Relaxed structures: NaSnSb

One point defect at a time was put into NaSnSb: Sn-on-Na antisite; Sn vacancy; Cu interstitial. The perfect cell has 24 atoms. Its lattice was held, and the atoms relaxed.

A neutral Sn-on-Na antisite in NaSnSb (P63mc), 24-atom cell, relaxed in r2SCAN (VASP):
{"group": "P3m1", "cell": {"a": 8.637, "c": 11.82}, "sites": [["Na", "1c", "2/3", "1/3", 0.7852], ["Na", "3d", 0.0071, 0.5035, 0.2913], ["Na", "3d", 0.1747, 0.3494, 0.7973], ["Sb", "1a", 0, 0, 0.6343], ["Sb", "1c", "2/3", "1/3", 0.1212], ["Sb", "3d", 0.0022, 0.5011, 0.5988], ["Sb", "3d", 0.1612, 0.3224, 0.1118], ["Sn", "1a", 0, 0, 0.2976], ["Sn", "1b", "1/3", "2/3", 0.4754], ["Sn", "1b", "1/3", "2/3", 0.997], ["Sn", "3d", 0.3085, 0.1543, 0.4868], ["Sn", "3d", 0.3436, 0.1718, 0.986]]}

A neutral Sn-on-Na antisite in NaSnSb (P63mc), 24-atom cell, relaxed in PBEsol (VASP):
{"group": "P3m1", "cell": {"a": 8.635, "c": 11.52}, "sites": [["Na", "1c", "2/3", "1/3", 0.781], ["Na", "3d", 0.0076, 0.5038, 0.2906], ["Na", "3d", 0.1796, 0.3592, 0.7976], ["Sb", "1a", 0, 0, 0.6443], ["Sb", "1c", "2/3", "1/3", 0.1249], ["Sb", "3d", 0.0003, 0.5002, 0.5977], ["Sb", "3d", 0.1584, 0.3168, 0.1121], ["Sn", "1a", 0, 0, 0.2966], ["Sn", "1b", "1/3", "2/3", 0.0028], ["Sn", "1b", "1/3", "2/3", 0.4733], ["Sn", "3d", 0.302, 0.151, 0.4872], ["Sn", "3d", 0.3478, 0.1739, 0.9825]]}

A neutral Sn vacancy in NaSnSb (P63mc), 24-atom cell, spin-polarized, relaxed in r2SCAN (VASP):
{"group": "P3m1", "cell": {"a": 8.637, "c": 11.82}, "sites": [["Na", "1b", "1/3", "2/3", 0.8027], ["Na", "1c", "2/3", "1/3", 0.254], ["Na", "3d", 0.1637, 0.3275, 0.2905], ["Na", "3d", 0.3384, 0.1692, 0.803], ["Sb", "1b", "1/3", "2/3", 0.1111], ["Sb", "1c", "2/3", "1/3", 0.6151], ["Sb", "3d", 0.1669, 0.3338, 0.6151], ["Sb", "3d", 0.3017, 0.1508, 0.0972], ["Sn", "1a", 0, 0, 0.4918], ["Sn", "3d", 0.501, 0.002, 0.4901], ["Sn", "3d", 0.5021, 0.0042, 0.9929]]}

A neutral Sn vacancy in NaSnSb (P63mc), 24-atom cell, spin-polarized, relaxed in PBEsol (VASP):
{"group": "P3m1", "cell": {"a": 8.635, "c": 11.52}, "sites": [["Na", "1b", "1/3", "2/3", 0.8027], ["Na", "1c", "2/3", "1/3", 0.2517], ["Na", "3d", 0.1648, 0.3296, 0.2931], ["Na", "3d", 0.3294, 0.1647, 0.8037], ["Sb", "1b", "1/3", "2/3", 0.1118], ["Sb", "1c", "2/3", "1/3", 0.6204], ["Sb", "3d", 0.1677, 0.3354, 0.6144], ["Sb", "3d", 0.2905, 0.1452, 0.0962], ["Sn", "1a", 0, 0, 0.4897], ["Sn", "3d", 0.5033, 0.0065, 0.488], ["Sn", "3d", 0.5034, 0.0068, 0.993]]}

A neutral Cu interstitial in NaSnSb (P63mc), 24-atom cell, relaxed in r2SCAN (VASP):
{"group": "P3m1", "cell": {"a": 8.637, "c": 11.82}, "sites": [["Cu", "1c", "2/3", "1/3", 0.7179], ["Na", "1a", 0, 0, 0.7867], ["Na", "1b", "1/3", "2/3", 0.2759], ["Na", "3d", 0.0381, 0.5191, 0.7892], ["Na", "3d", 0.3327, 0.1663, 0.2818], ["Sb", "1a", 0, 0, 0.1016], ["Sb", "1b", "1/3", "2/3", 0.5987], ["Sb", "3d", 0.3392, 0.1696, 0.6116], ["Sb", "3d", 0.5057, 0.0115, 0.0925], ["Sn", "1c", "2/3", "1/3", 0.4755], ["Sn", "1c", "2/3", "1/3", 0.9523], ["Sn", "3d", 0.1654, 0.3308, 0.9767], ["Sn", "3d", 0.1655, 0.3309, 0.4824]]}

A neutral Cu interstitial in NaSnSb (P63mc), 24-atom cell, relaxed in PBEsol (VASP):
{"group": "P3m1", "cell": {"a": 8.635, "c": 11.52}, "sites": [["Cu", "1c", "2/3", "1/3", 0.7146], ["Na", "1a", 0, 0, 0.7895], ["Na", "1b", "1/3", "2/3", 0.2733], ["Na", "3d", 0.04, 0.52, 0.7889], ["Na", "3d", 0.3309, 0.1654, 0.2833], ["Sb", "1a", 0, 0, 0.1034], ["Sb", "1b", "1/3", "2/3", 0.5967], ["Sb", "3d", 0.3377, 0.1688, 0.6122], ["Sb", "3d", 0.5084, 0.0168, 0.0951], ["Sn", "1c", "2/3", "1/3", 0.4731], ["Sn", "1c", "2/3", "1/3", 0.9487], ["Sn", "3d", 0.1651, 0.3301, 0.4795], ["Sn", "3d", 0.1663, 0.3327, 0.9784]]}
